Relaxed structures: YSc5AlN7

One point defect at a time was put into YSc5AlN7: Sc vacancy (site 3 of 5); Sc vacancy (site 4 of 5). The perfect cell has 42 atoms. Its lattice was held, and the atoms relaxed.

YSc5AlN7 (Cm), relaxed in r2SCAN+D3(BJ)-ATM:
{"group": "Cm", "cell": {"a": 13.893, "b": 3.18, "c": 7.8, "beta": 112.24}, "sites": [["Al", "2a", 0.1504, 0, 0.4293], ["N", "2a", 0.0043, 0, 0.5133], ["N", "2a", 0.079, 0.5, 0.2236], ["N", "2a", 0.1427, 0, 0.9305], ["N", "2a", 0.2093, 0.5, 0.6266], ["N", "2a", 0.2789, 0, 0.3635], ["N", "2a", 0.3525, 0.5, 0.0565], ["N", "2a", 0.4281, 0, 0.7878], ["Sc", "2a", 0.0013, 0, 0.9978], ["Sc", "2a", 0.073, 0.5, 0.714], ["Sc", "2a", 0.2114, 0.5, 0.1437], ["Sc", "2a", 0.2831, 0, 0.8506], ["Sc", "2a", 0.3549, 0.5, 0.5744], ["Y", "2a", 0.4311, 0, 0.2885]]}

A neutral Sc vacancy (site 3 of 5) in YSc5AlN7 (Cm), 42-atom cell, spin-polarized, relaxed in r2SCAN:
41
Lattice="-2.9455 0 7.2437 6.9621 -4.7797 -0.0135 6.9621 4.7797 -0.0135" pbc="T T T"
Sc 6.928 -1.593 0.028
Sc 13.835 0.004 -0.025
Sc 6.873 1.59 -0.012
N 4.75 -1.593 0.506
N 11.756 0.104 0.581
N 4.794 1.489 0.594
Sc 9.554 -0.025 1.041
Sc 2.59 -1.593 1.064
Sc 2.592 1.619 1.055
N 7.324 -3.203 1.533
N 7.324 0.017 1.533
N 7.309 3.187 1.48
Sc 5.08 3.187 2
Sc 5.106 -3.179 2.087
Sc 5.106 -0.008 2.087
N 9.914 -1.593 2.629
N 2.947 -0.039 2.692
N 9.909 1.632 2.679
Sc 0.764 0.002 3.05
Sc 7.726 1.592 3.036
Sc 7.798 -1.593 3.13
N 12.405 0.005 3.531
N 5.443 1.588 3.544
N 5.472 -1.593 3.556
Al 3.196 -1.593 4.123
Al 10.157 0.027 4.123
Al 3.195 1.567 4.137
N 8.189 0.093 4.486
N 1.227 1.501 4.499
N 1.188 -1.593 4.607
Y 5.864 3.187 5.127
Y 5.908 -3.154 5.187
Y 5.908 -0.033 5.187
N 3.603 3.187 5.492
N 3.577 -3.206 5.601
N 3.577 0.019 5.601
Sc 1.508 0.055 6.196
Sc 8.47 1.538 6.182
N -0.717 0.004 6.822
N 6.245 1.589 6.809
N 6.05 -1.593 6.897

A neutral Sc vacancy (site 3 of 5) in YSc5AlN7 (Cm), 42-atom cell, spin-polarized, relaxed in PBEsol:
41
Lattice="-2.9279 0 7.1979 6.9178 -4.7526 -0.0145 6.9178 4.7526 -0.0145" pbc="T T T"
Sc 6.883 -1.584 0.025
N 4.723 -1.584 0.498
N 11.67 0.103 0.578
N 4.752 1.481 0.592
Sc 9.492 -0.017 1.046
Sc 2.569 -1.584 1.06
Sc 2.575 1.601 1.061
N 7.274 -3.176 1.527
N 7.274 0.008 1.527
N 7.261 3.168 1.467
Sc 5.054 3.168 1.981
Sc 5.076 -3.166 2.063
Sc 5.076 -0.003 2.063
N 9.852 -1.584 2.634
N 9.844 1.622 2.64
N 2.926 -0.038 2.654
Sc 0.756 0.002 3.026
Sc 7.674 1.583 3.011
Sc 7.729 -1.584 3.101
N 5.413 -1.584 3.535
N 12.35 0.005 3.493
N 5.432 1.58 3.508
Al 3.207 -1.584 4.086
Al 10.089 -0.028 4.129
Al 3.172 1.612 4.144
N 8.116 0.093 4.46
N 1.198 1.491 4.474
N 1.196 -1.584 4.576
Y 5.827 3.168 5.091
Y 5.872 -3.139 5.153
Y 5.872 -0.029 5.153
N 3.608 3.168 5.502
N 3.556 -3.193 5.572
N 3.556 0.025 5.572
Sc 8.408 1.536 6.14
Sc 1.49 0.049 6.155
N -0.706 0.007 6.778
N 6.212 1.578 6.764
N 6.012 -1.584 6.857
Sc 10.809 -0.025 7.133
Sc 3.891 1.609 7.148

A neutral Sc vacancy (site 3 of 5) in YSc5AlN7 (Cm), 42-atom cell, spin-polarized, relaxed in r2SCAN+D3(BJ)-ATM:
41
Lattice="-2.9389 0 7.2256 6.9465 -4.7698 -0.0135 6.9465 4.7698 -0.0135" pbc="T T T"
Sc 6.912 -1.59 0.026
N 4.739 -1.59 0.504
N 11.728 0.103 0.577
N 4.782 1.487 0.59
Sc 9.533 -0.025 1.041
Sc 2.583 -1.59 1.064
Sc 2.587 1.615 1.054
N 7.306 -3.196 1.531
N 7.306 0.016 1.531
N 7.292 3.18 1.478
Sc 5.069 3.18 1.992
Sc 5.094 -3.172 2.081
Sc 5.094 -0.008 2.081
N 9.893 -1.59 2.625
N 2.94 -0.038 2.684
N 9.887 1.628 2.671
Sc 0.762 0.001 3.043
Sc 7.709 1.589 3.029
Sc 7.781 -1.59 3.123
N 5.453 -1.59 3.548
N 12.371 0.005 3.523
N 5.425 1.584 3.536
Al 3.198 -1.59 4.113
Al 10.139 0.026 4.11
Al 3.193 1.564 4.124
N 8.172 0.091 4.476
N 1.225 1.499 4.49
N 1.184 -1.59 4.595
Y 5.85 3.18 5.115
Y 5.898 -3.146 5.175
Y 5.898 -0.033 5.175
N 3.594 3.18 5.481
N 3.57 -3.197 5.586
N 3.57 0.017 5.586
Sc 1.504 0.054 6.179
Sc 8.451 1.535 6.166
N -0.717 0.004 6.806
N 6.229 1.586 6.793
N 6.039 -1.59 6.881
Sc 10.866 0.003 7.197
Sc 3.919 1.587 7.211

A neutral Sc vacancy (site 4 of 5) in YSc5AlN7 (Cm), 42-atom cell, relaxed in r2SCAN:
41
Lattice="-2.9455 0 7.2437 6.9621 -4.7797 -0.0135 6.9621 4.7797 -0.0135" pbc="T T T"
Sc 6.977 -1.573 0.019
Sc 6.977 1.573 0.019
N 11.886 0 0.43
N 4.743 -1.613 0.504
N 4.743 1.613 0.504
Sc 2.579 -1.648 1.069
Sc 2.579 1.648 1.069
N 7.368 -3.175 1.537
N 7.368 3.175 1.537
N 7.188 0 1.553
Sc 5.033 -3.212 2.02
Sc 5.033 3.212 2.02
Sc 5.084 0 2.086
N 2.936 0 2.717
N 9.949 -1.708 2.821
N 9.949 1.708 2.821
Sc 7.762 -1.56 3.019
Sc 7.762 1.56 3.019
Sc 0.79 0 3.064
N 5.505 -1.58 3.506
N 12.346 0 3.464
N 5.505 1.58 3.506
Al 10.137 0 3.936
Al 3.163 -1.59 4.164
Al 3.163 1.59 4.164
N 1.191 -1.566 4.623
N 8.197 0 4.578
N 1.191 1.566 4.623
Y 5.815 -3.19 5.098
Y 5.815 3.19 5.098
Y 5.866 0 5.205
N 3.581 0 5.623
N 3.58 -3.125 5.663
N 3.58 3.125 5.663
Sc 8.452 -1.576 6.208
Sc 1.478 0 6.201
Sc 8.452 1.576 6.208
N 6.21 -1.71 6.724
N 6.21 1.71 6.724
N -0.709 0 6.819
Sc 10.978 0 7.207

A neutral Sc vacancy (site 4 of 5) in YSc5AlN7 (Cm), 42-atom cell, relaxed in PBEsol:
41
Lattice="-2.9279 0 7.1979 6.9178 -4.7526 -0.0145 6.9178 4.7526 -0.0145" pbc="T T T"
Sc 6.931 -1.566 0.015
Sc 6.931 1.566 0.015
N 11.805 0 0.426
N 4.715 -1.604 0.497
N 4.715 1.604 0.497
Sc 2.56 -1.634 1.069
Sc 2.56 1.634 1.069
N 7.317 -3.154 1.527
N 7.14 0 1.544
N 7.317 3.154 1.527
Sc 5.004 -3.195 2.002
Sc 5.004 3.195 2.002
Sc 5.055 0 2.062
N 2.916 0 2.682
N 9.883 -1.694 2.791
N 9.883 1.694 2.791
Sc 7.71 -1.55 3.001
Sc 0.775 0 3.046
Sc 7.71 1.55 3.001
N 12.295 0 3.434
N 5.449 -1.571 3.486
N 5.449 1.571 3.486
Al 10.08 0 3.949
Al 3.17 -1.577 4.13
Al 3.17 1.577 4.13
N 1.179 -1.559 4.596
N 8.127 0 4.556
N 1.179 1.559 4.596
Y 5.783 -3.173 5.068
Y 5.783 3.173 5.068
Y 5.83 0 5.172
N 3.556 -3.128 5.622
N 3.561 0 5.596
N 3.556 3.128 5.622
Sc 8.39 -1.57 6.167
Sc 1.466 0 6.158
Sc 8.39 1.57 6.167
N 6.169 -1.7 6.682
N 6.169 1.7 6.682
N -0.705 0 6.777
Sc 10.908 0 7.156

A neutral Sc vacancy (site 4 of 5) in YSc5AlN7 (Cm), 42-atom cell, relaxed in r2SCAN+D3(BJ)-ATM:
41
Lattice="-2.9389 0 7.2256 6.9465 -4.7698 -0.0135 6.9465 4.7698 -0.0135" pbc="T T T"
Sc 6.961 -1.57 0.019
Sc 6.961 1.57 0.019
N 11.856 0 0.428
N 4.734 -1.609 0.502
N 4.734 1.609 0.502
Sc 2.573 -1.644 1.07
Sc 2.573 1.644 1.07
N 7.349 -3.168 1.534
N 7.173 0 1.549
N 7.349 3.168 1.534
Sc 5.021 -3.205 2.013
Sc 5.021 3.205 2.013
Sc 5.073 0 2.079
N 2.929 0 2.708
N 9.925 -1.702 2.811
N 9.925 1.702 2.811
Sc 7.746 -1.556 3.012
Sc 7.746 1.556 3.012
Sc 0.786 0 3.057
N 5.482 -1.577 3.5
N 12.318 0 3.457
N 5.482 1.577 3.5
Al 10.119 0 3.933
Al 3.165 -1.585 4.152
Al 3.165 1.585 4.152
N 1.189 -1.564 4.611
N 8.177 0 4.567
N 1.189 1.564 4.611
Y 5.804 -3.183 5.086
Y 5.804 3.183 5.086
Y 5.854 0 5.193
N 3.572 -3.122 5.645
N 3.573 0 5.609
N 3.572 3.122 5.645
Sc 8.432 -1.573 6.191
Sc 1.476 0 6.184
Sc 8.432 1.573 6.191
N 6.197 -1.705 6.71
N 6.197 1.705 6.71
N -0.707 0 6.804
Sc 10.954 0 7.188
